Relaxed structures: GaSb

One point defect at a time was put into GaSb: Ga vacancy; Sb vacancy; Ga-on-Sb antisite. The perfect cell has 28 atoms. Its lattice was held, and the atoms relaxed.

GaSb (R-3m), relaxed in optPBE-vdW (VASP):
{"group": "R-3m", "cell": {"a": 4.426, "c": 21.721}, "sites": [["Ga", "6c", 0, 0, 0.0577], ["Sb", "6c", 0, 0, 0.4337]]}

GaSb (R-3m), relaxed in r2SCAN+D3(BJ)-ATM (our DFT code):
{"group": "R-3m", "cell": {"a": 4.325, "c": 21.257}, "sites": [["Ga", "6c", 0, 0, 0.0577], ["Sb", "6c", 0, 0, 0.4336]]}

A neutral Ga vacancy in GaSb (R-3m), 28-atom cell, relaxed in r2SCAN (our DFT code):
{"group": "R3", "cell": {"a": 11.494, "c": 21.346}, "sites": [["Ga", "3a", 0, 0, 0.0857], ["Ga", "9b", 0.0477, 0.8168, 0.7214], ["Ga", "9b", 0.0587, 0.8151, 0.6056], ["Ga", "9b", 0.1338, 0.42, 0.9384], ["Ga", "9b", 0.1394, 0.4304, 0.0543], ["Sb", "3a", 0, 0, 0.4316], ["Sb", "3a", 0, 0, 0.5639], ["Sb", "9b", 0.0468, 0.8074, 0.2337], ["Sb", "9b", 0.0482, 0.8006, 0.0997], ["Sb", "9b", 0.1442, 0.4287, 0.4368], ["Sb", "9b", 0.1637, 0.4548, 0.569]]}

A neutral Ga vacancy in GaSb (R-3m), 28-atom cell, relaxed in PBEsol (our DFT code):
{"group": "R3", "cell": {"a": 11.45, "c": 21.284}, "sites": [["Ga", "3a", 0, 0, 0.9148], ["Ga", "9b", 0.0425, 0.2366, 0.6123], ["Ga", "9b", 0.0489, 0.2492, 0.7285], ["Ga", "9b", 0.1486, 0.7276, 0.0616], ["Ga", "9b", 0.1506, 0.7144, 0.9457], ["Sb", "3a", 0, 0, 0.436], ["Sb", "3a", 0, 0, 0.5686], ["Sb", "9b", 0.0405, 0.2043, 0.0972], ["Sb", "9b", 0.0489, 0.2375, 0.2296], ["Sb", "9b", 0.133, 0.7145, 0.5667], ["Sb", "9b", 0.1414, 0.7145, 0.4326]]}

A neutral Ga vacancy in GaSb (R-3m), 28-atom cell, relaxed in optPBE-vdW (VASP):
{"group": "R3", "cell": {"a": 11.71, "c": 21.721}, "sites": [["Ga", "3a", 0, 0, 0.9143], ["Ga", "9b", 0.0424, 0.2363, 0.6126], ["Ga", "9b", 0.0483, 0.2485, 0.7286], ["Ga", "9b", 0.1488, 0.7272, 0.0615], ["Ga", "9b", 0.1513, 0.7146, 0.9456], ["Sb", "3a", 0, 0, 0.4362], ["Sb", "3a", 0, 0, 0.5684], ["Sb", "9b", 0.041, 0.2067, 0.0972], ["Sb", "9b", 0.0492, 0.238, 0.2293], ["Sb", "9b", 0.1329, 0.7145, 0.5667], ["Sb", "9b", 0.1411, 0.7143, 0.4329]]}

A neutral Ga vacancy in GaSb (R-3m), 28-atom cell, relaxed in r2SCAN+D3(BJ)-ATM (our DFT code):
{"group": "R3", "cell": {"a": 11.442, "c": 21.257}, "sites": [["Ga", "3a", 0, 0, 0.9158], ["Ga", "9b", 0.0422, 0.2363, 0.6124], ["Ga", "9b", 0.0474, 0.247, 0.7283], ["Ga", "9b", 0.1485, 0.7257, 0.0611], ["Ga", "9b", 0.1502, 0.7141, 0.9453], ["Sb", "3a", 0, 0, 0.4362], ["Sb", "3a", 0, 0, 0.5686], ["Sb", "9b", 0.0417, 0.21, 0.0971], ["Sb", "9b", 0.0486, 0.2377, 0.2295], ["Sb", "9b", 0.1338, 0.7148, 0.5672], ["Sb", "9b", 0.141, 0.7137, 0.433]]}

A neutral Sb vacancy in GaSb (R-3m), 28-atom cell, relaxed in r2SCAN (our DFT code):
{"group": "R3", "cell": {"a": 11.494, "c": 21.346}, "sites": [["Ga", "3a", 0, 0, 0.083], ["Ga", "3a", 0, 0, 0.1978], ["Ga", "9b", 0.0456, 0.8141, 0.8689], ["Ga", "9b", 0.0472, 0.8035, 0.7531], ["Ga", "9b", 0.1461, 0.4328, 0.0858], ["Ga", "9b", 0.1614, 0.4497, 0.202], ["Sb", "3a", 0, 0, 0.6011], ["Sb", "9b", 0.0482, 0.8095, 0.3716], ["Sb", "9b", 0.0494, 0.8083, 0.238], ["Sb", "9b", 0.1367, 0.4218, 0.5753], ["Sb", "9b", 0.1389, 0.4255, 0.7082]]}

A neutral Sb vacancy in GaSb (R-3m), 28-atom cell, relaxed in PBEsol (our DFT code):
{"group": "R3", "cell": {"a": 11.45, "c": 21.284}, "sites": [["Ga", "3a", 0, 0, 0.3733], ["Ga", "3a", 0, 0, 0.4884], ["Ga", "9b", 0.0441, 0.2145, 0.0356], ["Ga", "9b", 0.0477, 0.2334, 0.153], ["Ga", "9b", 0.1474, 0.7108, 0.3698], ["Ga", "9b", 0.155, 0.7088, 0.4876], ["Sb", "3a", 0, 0, 0.9657], ["Sb", "9b", 0.047, 0.2452, 0.6618], ["Sb", "9b", 0.0509, 0.2453, 0.5286], ["Sb", "9b", 0.1401, 0.717, 0.8665], ["Sb", "9b", 0.1412, 0.7167, 0.0005]]}

A neutral Sb vacancy in GaSb (R-3m), 28-atom cell, relaxed in optPBE-vdW (VASP):
{"group": "R3", "cell": {"a": 11.71, "c": 21.721}, "sites": [["Ga", "3a", 0, 0, 0.8021], ["Ga", "3a", 0, 0, 0.917], ["Ga", "9b", 0.0445, 0.2143, 0.4647], ["Ga", "9b", 0.0464, 0.2333, 0.5816], ["Ga", "9b", 0.1473, 0.7107, 0.7971], ["Ga", "9b", 0.1474, 0.7108, 0.9149], ["Sb", "3a", 0, 0, 0.396], ["Sb", "9b", 0.047, 0.2457, 0.0906], ["Sb", "9b", 0.049, 0.2432, 0.9577], ["Sb", "9b", 0.141, 0.7152, 0.2955], ["Sb", "9b", 0.1417, 0.7169, 0.4292]]}

A neutral Sb vacancy in GaSb (R-3m), 28-atom cell, relaxed in r2SCAN+D3(BJ)-ATM (our DFT code):
{"group": "R3", "cell": {"a": 11.442, "c": 21.257}, "sites": [["Ga", "3a", 0, 0, 0.3735], ["Ga", "3a", 0, 0, 0.4884], ["Ga", "9b", 0.0447, 0.2162, 0.0359], ["Ga", "9b", 0.0473, 0.2338, 0.1526], ["Ga", "9b", 0.1448, 0.7111, 0.4862], ["Ga", "9b", 0.1478, 0.7117, 0.3695], ["Sb", "3a", 0, 0, 0.9686], ["Sb", "9b", 0.0477, 0.2449, 0.6622], ["Sb", "9b", 0.0487, 0.243, 0.5292], ["Sb", "9b", 0.1413, 0.7161, 0.0003], ["Sb", "9b", 0.1419, 0.7159, 0.8665]]}

A neutral Ga-on-Sb antisite in GaSb (R-3m), 28-atom cell, relaxed in r2SCAN (our DFT code):
{"group": "R3", "cell": {"a": 11.494, "c": 21.346}, "sites": [["Ga", "3a", 0, 0, 0.0848], ["Ga", "3a", 0, 0, 0.2007], ["Ga", "3a", 0, 0, 0.7088], ["Ga", "9b", 0.0441, 0.8223, 0.7494], ["Ga", "9b", 0.0475, 0.8095, 0.8658], ["Ga", "9b", 0.1431, 0.4285, 0.0849], ["Ga", "9b", 0.1469, 0.434, 0.2011], ["Sb", "3a", 0, 0, 0.5841], ["Sb", "9b", 0.0482, 0.809, 0.2431], ["Sb", "9b", 0.049, 0.8072, 0.3763], ["Sb", "9b", 0.1425, 0.428, 0.5768], ["Sb", "9b", 0.1431, 0.4253, 0.7098]]}

A neutral Ga-on-Sb antisite in GaSb (R-3m), 28-atom cell, relaxed in PBEsol (our DFT code):
{"group": "R3", "cell": {"a": 11.45, "c": 21.284}, "sites": [["Ga", "3a", 0, 0, 0.3707], ["Ga", "3a", 0, 0, 0.4866], ["Ga", "3a", 0, 0, 0.8628], ["Ga", "9b", 0.046, 0.2326, 0.037], ["Ga", "9b", 0.0478, 0.2383, 0.1533], ["Ga", "9b", 0.1425, 0.7142, 0.3724], ["Ga", "9b", 0.156, 0.7107, 0.4889], ["Sb", "3a", 0, 0, 0.9872], ["Sb", "9b", 0.0477, 0.2385, 0.6613], ["Sb", "9b", 0.0515, 0.2414, 0.5281], ["Sb", "9b", 0.1402, 0.7154, 0.8616], ["Sb", "9b", 0.1424, 0.7151, 0.9949]]}

A neutral Ga-on-Sb antisite in GaSb (R-3m), 28-atom cell, relaxed in optPBE-vdW (VASP):
{"group": "R3", "cell": {"a": 11.71, "c": 21.721}, "sites": [["Ga", "3a", 0, 0, 0.2915], ["Ga", "3a", 0, 0, 0.7993], ["Ga", "3a", 0, 0, 0.9152], ["Ga", "9b", 0.0461, 0.2326, 0.4656], ["Ga", "9b", 0.048, 0.2383, 0.5818], ["Ga", "9b", 0.1426, 0.7141, 0.8008], ["Ga", "9b", 0.1555, 0.7108, 0.9173], ["Sb", "3a", 0, 0, 0.4158], ["Sb", "9b", 0.0477, 0.2387, 0.0897], ["Sb", "9b", 0.0513, 0.2414, 0.9569], ["Sb", "9b", 0.1406, 0.7158, 0.2905], ["Sb", "9b", 0.1425, 0.715, 0.4235]]}

A neutral Ga-on-Sb antisite in GaSb (R-3m), 28-atom cell, relaxed in r2SCAN+D3(BJ)-ATM (our DFT code):
{"group": "R3", "cell": {"a": 11.442, "c": 21.257}, "sites": [["Ga", "3a", 0, 0, 0.3708], ["Ga", "3a", 0, 0, 0.4866], ["Ga", "3a", 0, 0, 0.8628], ["Ga", "9b", 0.0463, 0.2326, 0.0371], ["Ga", "9b", 0.048, 0.2383, 0.1532], ["Ga", "9b", 0.1428, 0.7142, 0.3723], ["Ga", "9b", 0.1559, 0.7107, 0.4886], ["Sb", "3a", 0, 0, 0.9873], ["Sb", "9b", 0.0479, 0.2388, 0.6613], ["Sb", "9b", 0.0513, 0.2415, 0.5283], ["Sb", "9b", 0.1404, 0.7158, 0.8618], ["Sb", "9b", 0.1423, 0.7147, 0.995]]}
